Relaxed structures: CoCdSb2S2

In CoCdSb2S2, one S atom in 8 (next to 2 Cd, 1 Co and 1 Sb) was replaced by P or Se. All runs used one cell of 24 atoms, in which the atoms and the lattice relaxed.

P substituting for S (next to 2 Cd, 1 Co and 1 Sb) in CoCdSb2S2 (Pm), 1 in 8, relaxed in LDA (VASP):
24
Lattice="-5.0754 0 -6.1432 5.2173 0 -6.2614 -5.1463 -7.4503 0.0591" pbc="T T T"
Sb 0.595 0 -10.182
Cd -1.511 -5.602 -9.261
Cd -1.445 -1.84 -9.291
S -2.95 -3.685 -8.31
S -2.948 0 -8.302
P 2.237 0 -8.303
Sb -5.121 -5.599 -6.764
Sb 0.004 -5.587 -6.786
Sb 0.025 -1.852 -6.823
Sb -5.142 -1.863 -6.727
Co 1.565 -3.718 -6.197
Co 1.589 0 -6.198
Co -3.581 -3.732 -6.138
Co -3.587 0 -6.14
S -2.317 -5.583 -5.563
S -2.316 -1.861 -5.58
S 2.829 -1.867 -5.622
S -7.462 -5.59 -5.52
Sb -4.709 -3.778 -3.975
Sb 0.438 -3.672 -4.035
Sb 0.453 0 -4.031
Cd -1.516 -5.61 -3.089
Cd -1.582 -1.848 -3.059
S -3.021 -3.766 -2.108

Se substituting for S (next to 2 Cd, 1 Co and 1 Sb) in CoCdSb2S2 (Pm), 1 in 8, relaxed in LDA (VASP):
24
Lattice="-5.0802 0 -6.1746 5.2433 0 -6.311 -5.1617 -7.4712 0.0682" pbc="T T T"
Sb 0.501 0 -10.368
Cd -1.403 -5.521 -9.373
Cd -1.472 -1.858 -9.304
Se 2.269 0 -8.421
S -2.942 -3.732 -8.346
S -2.95 0 -8.345
Sb -5.139 -5.611 -6.757
Sb 0.017 -5.595 -6.841
Sb -5.145 -1.876 -6.773
Sb 0.023 -1.86 -6.825
Co -3.58 -3.742 -6.167
Co 1.582 -3.73 -6.236
Co -3.586 0 -6.187
Co 1.567 0 -6.158
S -2.317 -5.597 -5.579
S -2.314 -1.868 -5.617
S 2.844 -1.874 -5.647
S -7.476 -5.603 -5.548
Sb 0.48 -3.802 -4.072
Sb -4.682 -3.67 -4.004
Sb 0.442 0 -4.032
Cd -1.554 -5.613 -3.061
Cd -1.485 -1.95 -3.13
S -3.023 -3.739 -2.103
